Crystal record: Co4ZnIn3 (P4/mmm)

Co4ZnIn3 was modelled from Co4ZnGa3 (P4/mmm) by replacing Ga by In.

How was it computed?
Structure relaxed by r2SCAN in a DFT program. Relaxed separately: the hybrid HSE06, PBEsol and the machine-learned potential PET-OMat-S.

Computing times, on virtual CPUs of a shared AMD EPYC server
Method | k-points | One run
r2SCAN | 14×14×4 | 85 s on 1 CPU
PBEsol | 14×14×4 | 50 s on 1 CPU
r2SCAN (second run) | 14×14×4 | 49 s on 1 CPU
HISS | 11×11×3 | 62 s on 6 CPUs
HSE06 | 11×11×3 | 37 s on 6 CPUs
PET-OMat-S | n/a | under 1 s on 1 CPU
One run is the wall time to compute the 8-atom cell from scratch, at fixed geometry with those k-points, plus any analysis of its bands, orbitals and charges, which differs between methods.

The properties listed below are for a state with no moment on Co. HSE06 tends to make a metal's bands too wide and its moments too large, so a GGA is often nearer to measurement. The density of states is a broadened average over interpolated bands, and can be 20% or more from the value at the Fermi level itself.

Where are the atoms?
The crystal is tetragonal (P4/mmm). Its primitive cell in JSON:
{"lattice_angstrom": [[3.0382, 0.0, 0.0], [0.0, 3.0382, 0.0], [0.0, 0.0, 12.0141]], "species": ["Co", "Co", "Co", "Co", "Zn", "In", "In", "In"], "fractional": [[0.0, 0.0, 0.109], [0.0, 0.0, 0.891], [0.0, 0.0, 0.3701], [0.0, 0.0, 0.6299], [0.5, 0.5, 0.0], [0.5, 0.5, 0.5], [0.5, 0.5, 0.2381], [0.5, 0.5, 0.7619]]}

What is known of its stability?
At 0 K, PBEsol finds no imaginary vibration at the zone centre. In r2SCAN it is unstable against its elements.

What does the calculation predict?
Property | r2SCAN | HSE06 | PBEsol | PET-OMat-S
Formation energy (eV/atom) | 0.218 | 0.370 | 0.086 | 0.110
Volume per atom (Å³) | 13.86 | 13.83 | 13.70 | 14.38
Bulk modulus (GPa) | 160 | 157 | 161 | 131
Density of states at E_F (states/eV per atom) | 0.55 | 0.21 | 0.67 | n/a
Shear modulus (GPa) | 77 | 85 | 69 | 56
Debye temperature from elasticity (K) | 389 | 410 | 370 | 336

It has no band gap in r2SCAN, and the states at the Fermi level are mainly Co d. It has none in HISS or HSE06 either.